Relaxed structures: InGaAs2

One point defect at a time was put into InGaAs2: In-on-Ga antisite; In-on-As antisite (next to 3 Ga and 1 In); As-on-In antisite. The perfect cell has 36 atoms. Its lattice was held, and the atoms relaxed.

A neutral In-on-Ga antisite in InGaAs2 (P3m1), 36-atom cell, relaxed in PBEsol (GPAW):
{"group": "R3m", "cell": {"a": 12.442, "c": 20.552}, "sites": [["As", "3a", 0, 0, 0.0648], ["As", "3a", 0, 0, 0.4033], ["As", "3a", 0, 0, 0.7313], ["As", "9b", 0.1005, 0.5503, 0.9045], ["As", "9b", 0.1108, 0.5554, 0.2409], ["As", "9b", 0.111, 0.5555, 0.5736], ["As", "18c", 0.0011, 0.3337, 0.3972], ["Ga", "3a", 0, 0, 0.6112], ["Ga", "3a", 0, 0, 0.9445], ["Ga", "18c", 0.0003, 0.3351, 0.2774], ["In", "3a", 0, 0, 0.2768], ["In", "9b", 0.1093, 0.5546, 0.1133], ["In", "9b", 0.1093, 0.5547, 0.7771], ["In", "9b", 0.1109, 0.5555, 0.4455]]}

A neutral In-on-As antisite (next to 3 Ga and 1 In) in InGaAs2 (P3m1), 36-atom cell, spin-polarized, relaxed in PBEsol (GPAW):
{"group": "R3m", "cell": {"a": 12.442, "c": 20.552}, "sites": [["As", "3a", 0, 0, 0.3507], ["As", "3a", 0, 0, 0.683], ["As", "9b", 0.2201, 0.4401, 0.8451], ["As", "9b", 0.221, 0.1105, 0.8386], ["As", "9b", 0.2219, 0.4438, 0.1751], ["As", "18c", 0.0005, 0.3336, 0.351], ["Ga", "9b", 0.2168, 0.4336, 0.7264], ["Ga", "9b", 0.222, 0.111, 0.3883], ["Ga", "9b", 0.222, 0.444, 0.3864], ["In", "3a", 0, 0, 0.019], ["In", "3a", 0, 0, 0.2224], ["In", "3a", 0, 0, 0.5549], ["In", "3a", 0, 0, 0.8882], ["In", "18c", 0.0001, 0.3372, 0.2233]]}

A neutral As-on-In antisite in InGaAs2 (P3m1), 36-atom cell, spin-polarized, relaxed in PBEsol (GPAW):
{"group": "R3m", "cell": {"a": 12.442, "c": 20.552}, "sites": [["As", "3a", 0, 0, 0.0157], ["As", "3a", 0, 0, 0.2209], ["As", "3a", 0, 0, 0.3546], ["As", "3a", 0, 0, 0.6854], ["As", "9b", 0.2167, 0.1084, 0.1735], ["As", "9b", 0.2215, 0.4431, 0.5093], ["As", "9b", 0.2219, 0.111, 0.5097], ["As", "18c", 0.0012, 0.3342, 0.0183], ["Ga", "9b", 0.2215, 0.1108, 0.3898], ["Ga", "9b", 0.2216, 0.1108, 0.0527], ["Ga", "9b", 0.2222, 0.4443, 0.389], ["In", "3a", 0, 0, 0.5573], ["In", "3a", 0, 0, 0.8878], ["In", "18c", 0.0005, 0.3315, 0.2235]]}
